Computed properties of TaNb2Hg6In3 (Cmmm)

This crystal was built from NbAu2Ga (P4/mmm) by replacing 33.3% of the Nb by Ta in an ordered pattern, then replacing Ga by In, then replacing Au by Hg.

Method
Structure relaxed by r2SCAN in our DFT code. Relaxed separately: the hybrid HSE06 (our DFT code) and PBEsol (our DFT code).

Computing times, on virtual CPUs of a shared AMD EPYC server
Method | k-points | One run
r2SCAN (our DFT code) | 7×7×4 | 2 min on 1 CPU
PBEsol (our DFT code) | 7×7×4 | 85 s on 1 CPU
r2SCAN+D3(BJ)+SOC (our DFT code) | 7×7×4 | 75 s on 4 CPUs
HSE06 (our DFT code) | 7×7×4 | 49 s on 12 CPUs
HISS (our DFT code) | 7×7×4 | 53 s on 12 CPUs
One run is the wall time to compute the 12-atom cell from scratch, at fixed geometry with those k-points, plus any analysis of its bands, orbitals and charges, which differs between methods.

A machine-learned potential finds that this structure, once disturbed, distorts and gains at least 24 meV per atom. HSE06 tends to make a metal's bands too wide and its moments too large, so a GGA is often nearer to measurement. The density of states is a broadened average over interpolated bands, and can be 20% or more from the value at the Fermi level itself.

Structure
The crystal is orthorhombic (Cmmm). Its primitive cell in extended XYZ format, in Å:
12
Lattice="3.1874 3.1874 0 -6.136 2.9486 0 0 0 9.4786" pbc="T T T"
In 1.594 1.594 4.739
In -1.401 4.589 4.739
In -1.547 1.547 4.739
Ta 1.594 1.594 0
Nb -1.907 5.095 0
Nb -1.041 1.041 0
Hg 0 0 2.514
Hg -2.911 2.911 1.795
Hg -0.037 3.225 1.795
Hg 0 0 6.965
Hg -2.911 2.911 7.684
Hg -0.037 3.225 7.684

Properties
Formation energy (eV/atom): r2SCAN gives 0.241, HSE06 gives 0.225, PBEsol gives 0.187
Volume per atom (Å³): r2SCAN gives 22.87, HSE06 gives 22.68, PBEsol gives 21.51
Density of states within 0.4 eV of E_F (states/eV per atom): r2SCAN gives 0.52, HSE06 gives 0.44, PBEsol gives 0.58
Highest phonon at Γ (cm⁻¹): r2SCAN gives 217, PBEsol gives 203

It has no band gap in r2SCAN. It has none in HSE06 or HISS either. BEEF-vdW in the program VASP disagrees on the formation energy, giving 0.385 eV/atom.

Stability
At 0 K, r2SCAN finds no imaginary vibration at the zone centre, though PBEsol finds it unstable against strain. In r2SCAN it is unstable against its elements.